Cubic CaTlO3 from first principles

This crystal was derived from BaInO3 (Amm2) by replacing In by Tl, then replacing Ba by Ca.

VASP relaxed the cell in r2SCAN, with PBE PAW potentials (O, Ca_sv, Tl_d), a 520 eV cutoff, Gaussian smearing of 0.1 eV. That geometry also served for RPA@r2SCAN (VASP). A copy was also relaxed with PBEsol (VASP).

Computing times, on virtual CPUs of a shared Intel Xeon server
Method | k-points | One run
r2SCAN (VASP) | 8×8×8 | 63 s on 1 CPU
PBEsol (VASP) | 8×8×8 | 20 s on 1 CPU
rMGGAC (VASP) | 8×8×8 | 13 min on 1 CPU
SCAN (VASP) | 8×8×8 | 83 s on 1 CPU
HSE06 (VASP) | 8×8×8 | 5.8 min on 16 CPUs
RPA@r2SCAN (VASP) | n/a | 64 min on 16 CPUs
One run is the wall time to compute the 5-atom cell from scratch, at fixed geometry with those k-points, plus any analysis of its bands, orbitals and charges, which differs between methods. HSE06 (VASP) takes its exact exchange from every second k-point along each axis. The RPA's time for a cell covers about twenty starts of its program, on the primitive cell and several k-meshes, which count as one run.

A machine-learned potential finds that this structure, once disturbed, distorts and gains at least 322 meV per atom. The RPA's numerical error is about 5 meV per atom in a crystal with a clear gap and 15 in one without, or at times three times that, so it doesn't resolve smaller differences. The density of states is a broadened average over interpolated bands, and can be 20% or more from the value at the Fermi level itself.

The crystal is cubic (Pm-3m). Its primitive cell in JSON:
{"lattice_angstrom": [[4.1886, 0.0, 0.0], [0.0, 2.9618, 2.9618], [0.0, -2.9618, 2.9618]], "species": ["O", "O", "O", "Tl", "Ca"], "fractional": [[0.5, 0.4842, 0.4842], [0.0, 0.9842, 0.4842], [0.0, 0.4842, 0.9842], [0.0, 0.4842, 0.4842], [0.5, 0.9842, 0.9842]]}

Formation energy (eV/atom): r2SCAN gives −1.251, PBEsol gives −1.156, RPA@r2SCAN gives −1.151
Volume per atom (Å³): r2SCAN gives 14.70, PBEsol gives 14.58
Bulk modulus (GPa): r2SCAN gives 122, PBEsol gives 119
Density of states at E_F (states/eV per atom): r2SCAN gives 0.18, PBEsol gives 0.23

It has no band gap in r2SCAN, and the states at the Fermi level are mainly O p. It has none in HSE06 either. Local-orbital optB88-vdW in the program SIESTA disagrees on the density of states at E_F, giving 0.48 states/eV per atom.

At 0 K, PBEsol finds it unstable, with imaginary vibration at the zone centre (down to 172i cm⁻¹).